Relaxed structures: ZrTi2TaN4

In ZrTi2TaN4, one N atom in 16 (next to 2 Ta, 3 Ti and 1 Zr) was replaced by C, O or F. All runs used one cell of 32 atoms, in which the atoms and the lattice relaxed.

ZrTi2TaN4 (P2/m), relaxed in PBEsol:
{"group": "P2/m", "cell": {"a": 5.312, "b": 3.069, "c": 5.318, "beta": 109.51}, "sites": [["N", "2m", 0.2528, 0, 0.739], ["N", "2n", 0.2614, 0.5, 0.2652], ["Ta", "1e", 0.5, 0.5, 0], ["Ti", "1f", 0, 0.5, 0.5], ["Ti", "1g", 0.5, 0, 0.5], ["Zr", "1a", 0, 0, 0]]}

ZrTi2TaN4 (P2/m), relaxed in HSE06:
{"group": "P2/m", "cell": {"a": 5.307, "b": 3.07, "c": 5.333, "beta": 109.47}, "sites": [["N", "2m", 0.2519, 0, 0.7373], ["N", "2n", 0.2611, 0.5, 0.2665], ["Ta", "1e", 0.5, 0.5, 0], ["Ti", "1f", 0, 0.5, 0.5], ["Ti", "1g", 0.5, 0, 0.5], ["Zr", "1a", 0, 0, 0]]}

C substituting for N (next to 2 Ta, 3 Ti and 1 Zr) in ZrTi2TaN4 (P2/m), 1 in 16, relaxed in r2SCAN:
32
Lattice="3.5682 0 5.0559 -5.3569 6.189 -0.0058 -5.3569 -6.189 -0.0058" pbc="T T T"
Zr -5.361 -3.074 -0.003
Ti -8.018 -1.524 0.016
Zr -5.36 0 0
Ti -8.018 1.524 0.016
Zr -5.361 3.074 -0.003
N -4.42 -4.636 1.301
N -1.831 -3.082 1.291
N -4.404 -1.552 1.325
N -7.233 0 1.251
N -1.834 0 1.283
N -4.404 1.552 1.325
N -1.831 3.082 1.291
N -4.42 4.636 1.301
Ti -3.57 -3.11 2.52
Ta -6.264 -1.495 2.497
Ti -3.586 0 2.522
Ti 1.773 0 2.536
Ta -6.264 1.495 2.497
Ti -3.57 3.11 2.52
Ta -0.862 -1.507 2.568
Ta -0.862 1.507 2.568
N -2.724 -4.629 3.737
N -2.735 -1.546 3.718
N -2.735 1.546 3.718
N -2.724 4.629 3.737
N -5.315 -3.055 3.755
N -5.286 0 3.782
C 0.06 0 3.786
N -5.315 3.055 3.755
Ti 0.857 -1.508 5.004
Zr -7.143 0 5.033
Ti 0.857 1.508 5.004

C substituting for N (next to 2 Ta, 3 Ti and 1 Zr) in ZrTi2TaN4 (P2/m), 1 in 16, relaxed in PBEsol:
32
Lattice="3.5431 0 5.0206 -5.3205 6.1468 -0.005 -5.3205 -6.1468 -0.005" pbc="T T T"
Zr -5.323 -3.06 -0.004
Ti -7.975 -1.521 0.004
Zr -5.326 0 0.002
Ti -7.975 1.521 0.004
Zr -5.323 3.06 -0.004
N -4.38 -4.607 1.297
N -1.829 -3.069 1.274
N -4.373 -1.539 1.313
N -7.17 0 1.256
N -1.829 0 1.272
N -4.373 1.539 1.313
N -1.829 3.069 1.274
N -4.38 4.607 1.297
Ti -3.549 -3.085 2.503
Ta -6.216 -1.512 2.495
Ta -0.864 -1.513 2.536
Ti -3.556 0 2.507
Ti 1.765 0 2.516
Ta -6.216 1.512 2.495
Ta -0.864 1.513 2.536
Ti -3.549 3.085 2.503
N -2.714 -4.603 3.709
N -5.267 -3.048 3.74
N -2.721 -1.536 3.696
N -2.721 1.536 3.696
N -5.267 3.048 3.74
N -2.714 4.603 3.709
N -5.255 0 3.75
C 0.057 0 3.758
Ti 0.861 -1.512 4.98
Zr -7.095 0 5.005
Ti 0.861 1.512 4.98

C substituting for N (next to 2 Ta, 3 Ti and 1 Zr) in ZrTi2TaN4 (P2/m), 1 in 16, relaxed in HSE06:
32
Lattice="3.5574 0 5.0261 -5.3363 6.1536 -0.009 -5.3363 -6.1536 -0.009" pbc="T T T"
Zr -5.342 -3.053 -0.006
Ti -7.984 -1.517 0.023
Zr -5.339 0 0
Ti -7.984 1.517 0.023
Zr -5.342 3.053 -0.006
N -7.218 0 1.222
N -4.393 -4.61 1.287
N -1.832 -3.059 1.277
N -4.374 -1.542 1.314
N -1.834 0 1.268
N -4.374 1.542 1.314
N -1.832 3.059 1.277
N -4.393 4.61 1.287
Ti -3.555 -3.094 2.498
Ta -6.242 -1.475 2.472
Ti -3.576 0 2.506
Ti 1.769 0 2.525
Ta -6.242 1.475 2.472
Ti -3.555 3.094 2.498
Ta -0.853 -1.499 2.551
Ta -0.853 1.499 2.551
N -2.721 -4.6 3.715
N -5.285 -3.031 3.736
N -2.731 -1.535 3.691
N -2.731 1.535 3.691
N -5.285 3.031 3.736
N -2.721 4.6 3.715
N -5.249 0 3.764
C 0.065 0 3.766
Ti 0.855 -1.488 4.969
Zr -7.108 0 4.995
Ti 0.855 1.488 4.969

O substituting for N (next to 2 Ta, 3 Ti and 1 Zr) in ZrTi2TaN4 (P2/m), 1 in 16, relaxed in r2SCAN:
32
Lattice="3.5762 0 5.0629 -5.3554 6.193 -0.0154 -5.3554 -6.193 -0.0154" pbc="T T T"
Zr -5.348 -3.115 -0.016
Zr -5.409 0 0.031
Zr -0.018 0 0.01
Zr -5.348 3.115 -0.016
Ti -2.586 -1.64 0.131
Ti -2.586 1.64 0.131
N -1.872 -3.183 1.245
N -1.872 3.183 1.245
N -4.412 -4.665 1.334
N -4.396 -1.552 1.29
N -7.182 0 1.265
N -1.835 0 1.293
N -4.396 1.552 1.29
N -4.412 4.665 1.334
Ta -0.95 -1.654 2.433
Ti -8.804 0 2.429
Ta -0.95 1.654 2.433
Ti -3.566 -3.092 2.524
Ta -6.239 -1.598 2.515
Ti -3.552 0 2.506
Ta -6.239 1.598 2.515
Ti -3.566 3.092 2.524
N -2.756 -4.66 3.726
N -2.706 -1.548 3.73
N -5.311 0 3.739
O -0.024 0 3.717
N -2.706 1.548 3.73
N -2.756 4.66 3.726
N -5.277 -3.154 3.775
N -5.277 3.154 3.775
Ti -4.478 -1.553 5.012
Ti -4.478 1.553 5.012

O substituting for N (next to 2 Ta, 3 Ti and 1 Zr) in ZrTi2TaN4 (P2/m), 1 in 16, relaxed in PBEsol:
32
Lattice="3.5486 0 5.0283 -5.3186 6.1487 -0.0121 -5.3186 -6.1487 -0.0121" pbc="T T T"
Zr -5.314 -3.086 -0.012
Zr -5.367 0 0.026
Zr -0.013 0 0.008
Zr -5.314 3.086 -0.012
Ti -2.586 -1.624 0.119
Ti -2.586 1.624 0.119
N -1.849 -3.142 1.249
N -7.14 0 1.25
N -1.849 3.142 1.249
N -4.38 -4.627 1.324
N -4.366 -1.541 1.289
N -1.837 0 1.262
N -4.366 1.541 1.289
N -4.38 4.627 1.324
Ta -0.944 -1.613 2.429
Ti -8.752 0 2.422
Ta -0.944 1.613 2.429
Ti -3.539 -3.072 2.506
Ta -6.194 -1.564 2.503
Ti -3.53 0 2.494
Ta -6.194 1.564 2.503
Ti -3.539 3.072 2.506
N -2.74 -4.623 3.706
N -5.249 -3.126 3.745
N -2.703 -1.538 3.708
N -5.264 0 3.731
O 0.003 0 3.703
N -2.703 1.538 3.708
N -5.249 3.126 3.745
N -2.74 4.623 3.706
Ti -4.443 -1.545 4.99
Ti -4.443 1.545 4.99

O substituting for N (next to 2 Ta, 3 Ti and 1 Zr) in ZrTi2TaN4 (P2/m), 1 in 16, relaxed in HSE06:
32
Lattice="3.5613 0 5.0354 -5.3307 6.1598 -0.017 -5.3307 -6.1598 -0.017" pbc="T T T"
Zr -5.321 -3.1 -0.017
Zr -5.39 0 0.03
Zr -0.018 0 0.009
Zr -5.321 3.1 -0.017
Ti -2.572 -1.639 0.137
Ti -2.572 1.639 0.137
N -1.863 -3.17 1.235
N -1.863 3.17 1.235
N -4.384 -4.639 1.326
N -4.366 -1.547 1.278
N -7.159 0 1.251
N -1.84 0 1.269
N -4.366 1.547 1.278
N -4.384 4.639 1.326
Ta -0.951 -1.638 2.417
Ti -8.756 0 2.405
Ta -0.951 1.638 2.417
Ti -3.547 -3.071 2.511
Ta -6.208 -1.586 2.498
Ti -3.535 0 2.491
Ta -6.208 1.586 2.498
Ti -3.547 3.071 2.511
N -2.754 -4.634 3.706
N -2.701 -1.542 3.71
N -5.275 0 3.727
O -0.023 0 3.7
N -2.701 1.542 3.71
N -2.754 4.634 3.706
N -5.247 -3.14 3.752
N -5.247 3.14 3.752
Ti -4.451 -1.55 4.982
Ti -4.451 1.55 4.982

F substituting for N (next to 2 Ta, 3 Ti and 1 Zr) in ZrTi2TaN4 (P2/m), 1 in 16, relaxed in r2SCAN:
32
Lattice="3.5915 0 5.0846 -5.3746 6.2155 -0.0181 -5.3746 -6.2155 -0.0181" pbc="T T T"
Zr -0.037 0 0.022
Zr -5.493 0 0.077
Ti -2.57 -1.702 0.173
Ti -2.57 1.702 0.173
N -7.253 -2.962 1.227
N -7.253 2.962 1.227
N -4.404 -1.555 1.281
N -7.204 0 1.259
N -1.832 0 1.31
N -4.404 1.555 1.281
N -4.441 -4.696 1.356
N -4.441 4.696 1.356
Ta -0.996 -1.729 2.388
Ti -8.761 0 2.386
Ta -0.996 1.729 2.388
Ti -3.578 -3.113 2.537
Ta -6.244 -1.59 2.544
Ti -3.549 0 2.503
Ta -6.244 1.59 2.544
Ti -3.578 3.113 2.537
N -2.778 -4.688 3.743
N -2.699 -1.549 3.742
N -2.699 1.549 3.742
N -2.778 4.688 3.743
N -5.296 -3.186 3.782
N -5.328 0 3.759
F 0.003 0 3.77
N -5.296 3.186 3.782
Ti -4.509 -1.553 4.992
Ti -4.509 1.553 4.992
Zr -1.769 -3.121 5.062
Zr -1.769 3.121 5.062

F substituting for N (next to 2 Ta, 3 Ti and 1 Zr) in ZrTi2TaN4 (P2/m), 1 in 16, relaxed in PBEsol:
32
Lattice="3.568 0 5.0534 -5.3399 6.1673 -0.0176 -5.3399 -6.1673 -0.0176" pbc="T T T"
Zr -0.034 0 0.022
Zr -5.451 0 0.057
Ti -2.571 -1.688 0.157
Ti -2.571 1.688 0.157
N -7.198 -2.968 1.231
N -7.158 0 1.241
N -7.198 2.968 1.231
N -4.411 -4.653 1.341
N -4.378 -1.542 1.279
N -1.841 0 1.272
N -4.378 1.542 1.279
N -4.411 4.653 1.341
Ta -0.989 -1.691 2.388
Ti -8.712 0 2.37
Ta -0.989 1.691 2.388
Ti -3.559 -3.092 2.52
Ta -6.203 -1.57 2.525
Ti -3.526 0 2.487
Ta -6.203 1.57 2.525
Ti -3.559 3.092 2.52
N -2.757 -4.649 3.72
N -2.703 -1.542 3.716
N -5.287 0 3.744
N -2.703 1.542 3.716
N -2.757 4.649 3.72
N -5.266 -3.156 3.756
F 0.07 0 3.796
N -5.266 3.156 3.756
Zr -1.759 -3.089 5.028
Ti -4.471 -1.548 4.972
Ti -4.471 1.548 4.972
Zr -1.759 3.089 5.028

F substituting for N (next to 2 Ta, 3 Ti and 1 Zr) in ZrTi2TaN4 (P2/m), 1 in 16, relaxed in HSE06:
32
Lattice="3.5776 0 5.0585 -5.3516 6.1831 -0.0196 -5.3516 -6.1831 -0.0196" pbc="T T T"
Zr -5.335 -3.106 -0.019
Zr -0.037 0 0.018
Zr -5.335 3.106 -0.019
Zr -5.476 0 0.075
Ti -2.556 -1.7 0.179
Ti -2.556 1.7 0.179
N -7.221 -2.938 1.215
N -7.183 0 1.242
N -7.221 2.938 1.215
N -4.417 -4.672 1.349
N -4.374 -1.55 1.27
N -1.837 0 1.289
N -4.374 1.55 1.27
N -4.417 4.672 1.349
Ta -0.998 -1.714 2.37
Ti -8.717 0 2.362
Ta -0.998 1.714 2.37
Ti -3.553 -3.09 2.526
Ta -6.218 -1.571 2.524
Ti -3.539 0 2.486
Ta -6.218 1.571 2.524
Ti -3.553 3.09 2.526
N -2.776 -4.662 3.725
N -2.695 -1.545 3.723
N -2.695 1.545 3.723
N -2.776 4.662 3.725
N -5.271 -3.168 3.758
N -5.293 0 3.753
F 0.004 0 3.758
N -5.271 3.168 3.758
Ti -4.482 -1.547 4.967
Ti -4.482 1.547 4.967
